Relaxed structures: HfTiSe4

In HfTiSe4, every Ti atom was replaced by V or Sn. Each began in the structure of HfTiSe4, and the atoms and the lattice relaxed within its symmetry.

HfVSe4 (P2/m), spin-polarized, relaxed in r2SCAN+D3(BJ) (our DFT code):
{"group": "P2/m", "cell": {"a": 6.075, "b": 3.586, "c": 6.232, "beta": 90.18}, "sites": [["Hf", "1a", 0, 0, 0], ["Se", "2m", 0.2486, 0, 0.6531], ["Se", "2n", 0.2607, 0.5, 0.1766], ["V", "1f", 0, 0.5, 0.5]]}

HfVSe4 (P2/m), spin-polarized, relaxed in rVV10 (our DFT code):
{"group": "P2/m", "cell": {"a": 6.098, "b": 3.627, "c": 6.309, "beta": 90.08}, "sites": [["Hf", "1a", 0, 0, 0], ["Se", "2m", 0.2522, 0, 0.6525], ["Se", "2n", 0.2643, 0.5, 0.1779], ["V", "1f", 0, 0.5, 0.5]]}

HfVSe4 (P2/m), spin-polarized, relaxed in LDA (VASP):
{"group": "P2/m", "cell": {"a": 5.872, "b": 3.461, "c": 6.022, "beta": 90.02}, "sites": [["Hf", "1a", 0, 0, 0], ["Se", "2m", 0.2616, 0, 0.3487], ["Se", "2n", 0.2741, 0.5, 0.8184], ["V", "1f", 0, 0.5, 0.5]]}

HfVSe4 (P2/m), spin-polarized, relaxed in vdW-DF2 (VASP):
{"group": "P2/m", "cell": {"a": 6.36, "b": 3.733, "c": 6.492, "beta": 90.17}, "sites": [["Hf", "1a", 0, 0, 0], ["Se", "2m", 0.2406, 0, 0.6541], ["Se", "2n", 0.2517, 0.5, 0.1759], ["V", "1f", 0, 0.5, 0.5]]}

HfVSe4 (P2/m), spin-polarized, relaxed in HSE06+D3(BJ) (our DFT code):
{"group": "P2/m", "cell": {"a": 5.881, "b": 3.541, "c": 6.121, "beta": 90.19}, "sites": [["Hf", "1a", 0, 0, 0], ["Se", "2m", 0.2589, 0, 0.652], ["Se", "2n", 0.2725, 0.5, 0.1746], ["V", "1f", 0, 0.5, 0.5]]}

HfSnSe4 (P2/m), relaxed in vdW-DF2 (VASP):
{"group": "P2/m", "cell": {"a": 6.343, "b": 3.942, "c": 7.037, "beta": 91.55}, "sites": [["Hf", "1a", 0, 0, 0], ["Se", "2m", 0.2525, 0, 0.6831], ["Se", "2n", 0.2497, 0.5, 0.1578], ["Sn", "1f", 0, 0.5, 0.5]]}

HfSnSe4 (P2/m), relaxed in HSE06+D3(BJ) (our DFT code):
{"group": "P2/m", "cell": {"a": 5.995, "b": 3.736, "c": 6.549, "beta": 91.63}, "sites": [["Hf", "1a", 0, 0, 0], ["Se", "2m", 0.26, 0, 0.6705], ["Se", "2n", 0.2638, 0.5, 0.1642], ["Sn", "1f", 0, 0.5, 0.5]]}

HfSnSe4 (P2/m), held on the lattice of HfTiSe4, relaxed in r2SCAN+D3(BJ) (our DFT code):
{"group": "P2/m", "cell": {"a": 6.113, "b": 3.653, "c": 6.327, "beta": 90.04}, "sites": [["Hf", "1a", 0, 0, 0], ["Se", "2m", 0.2634, 0, 0.3337], ["Se", "2n", 0.2656, 0.5, 0.8424], ["Sn", "1f", 0, 0.5, 0.5]]}

HfSnSe4 (P2/m), held on the lattice of HfTiSe4, relaxed in rVV10 (our DFT code):
{"group": "P2/m", "cell": {"a": 6.121, "b": 3.695, "c": 6.4, "beta": 90.06}, "sites": [["Hf", "1a", 0, 0, 0], ["Se", "2m", 0.2709, 0, 0.3295], ["Se", "2n", 0.2716, 0.5, 0.8449], ["Sn", "1f", 0, 0.5, 0.5]]}

HfSnSe4 (P2/m), held on the lattice of HfTiSe4, relaxed in LDA (VASP):
{"group": "P2/m", "cell": {"a": 5.882, "b": 3.558, "c": 6.165, "beta": 90.07}, "sites": [["Hf", "1a", 0, 0, 0], ["Se", "2m", 0.2791, 0, 0.3289], ["Se", "2n", 0.2811, 0.5, 0.8453], ["Sn", "1f", 0, 0.5, 0.5]]}

HfSnSe4 (P2/m), held on the lattice of HfTiSe4, relaxed in vdW-DF2 (VASP):
{"group": "P2/m", "cell": {"a": 6.394, "b": 3.793, "c": 6.567, "beta": 90.04}, "sites": [["Hf", "1a", 0, 0, 0], ["Se", "2m", 0.2613, 0, 0.3276], ["Se", "2n", 0.2595, 0.5, 0.8463], ["Sn", "1f", 0, 0.5, 0.5]]}

HfSnSe4 (P2/m), held on the lattice of HfTiSe4, relaxed in HSE06+D3(BJ) (our DFT code):
{"group": "P2/m", "cell": {"a": 5.883, "b": 3.6, "c": 6.236, "beta": 90.01}, "sites": [["Hf", "1a", 0, 0, 0], ["Se", "2m", 0.273, 0, 0.3353], ["Se", "2n", 0.2777, 0.5, 0.8421], ["Sn", "1f", 0, 0.5, 0.5]]}
